Relaxed structures: ScGa2AlO6

In ScGa2AlO6, one Al atom in 4 was replaced by Zn or Hg. All runs used one cell of 40 atoms, in which the atoms and the lattice relaxed.

Zn substituting for Al in ScGa2AlO6 (R3), 1 in 4, spin-polarized, relaxed in PBE (VASP):
{"group": "R3", "cell": {"a": 10.224, "c": 13.728}, "sites": [["Al", "9b", 0.0001, 0.5009, 0.6482], ["Ga", "3a", 0, 0, 0.1444], ["Ga", "3a", 0, 0, 0.8564], ["Ga", "9b", 0.0033, 0.5046, 0.145], ["Ga", "9b", 0.0051, 0.5015, 0.856], ["O", "9b", 0.01, 0.3396, 0.5846], ["O", "9b", 0.0146, 0.8286, 0.5779], ["O", "9b", 0.0263, 0.6833, 0.0787], ["O", "9b", 0.0265, 0.1824, 0.0819], ["O", "9b", 0.1562, 0.0109, 0.7556], ["O", "9b", 0.157, 0.4736, 0.0821], ["O", "9b", 0.159, 0.6696, 0.5843], ["O", "9b", 0.1618, 0.1512, 0.248], ["Sc", "3a", 0, 0, 0.357], ["Sc", "9b", 0.0017, 0.4998, 0.3582], ["Zn", "3a", 0, 0, 0.6407]]}

Hg substituting for Al in ScGa2AlO6 (R3), 1 in 4, spin-polarized, relaxed in PBE (VASP):
{"group": "R3", "cell": {"a": 10.298, "c": 13.899}, "sites": [["Al", "9b", 0.1645, 0.8306, 0.9806], ["Ga", "3a", 0, 0, 0.1462], ["Ga", "3a", 0, 0, 0.859], ["Ga", "9b", 0.0031, 0.5071, 0.1406], ["Ga", "9b", 0.0102, 0.5015, 0.8546], ["Hg", "3a", 0, 0, 0.6337], ["O", "9b", 0.0061, 0.3372, 0.5884], ["O", "9b", 0.0157, 0.8104, 0.5747], ["O", "9b", 0.0246, 0.6832, 0.0751], ["O", "9b", 0.0276, 0.1821, 0.0836], ["O", "9b", 0.159, 0.0052, 0.7615], ["O", "9b", 0.1603, 0.4758, 0.0855], ["O", "9b", 0.1607, 0.1491, 0.2482], ["O", "9b", 0.1609, 0.6671, 0.586], ["Sc", "3a", 0, 0, 0.3565], ["Sc", "9b", 0.1663, 0.3378, 0.6894]]}
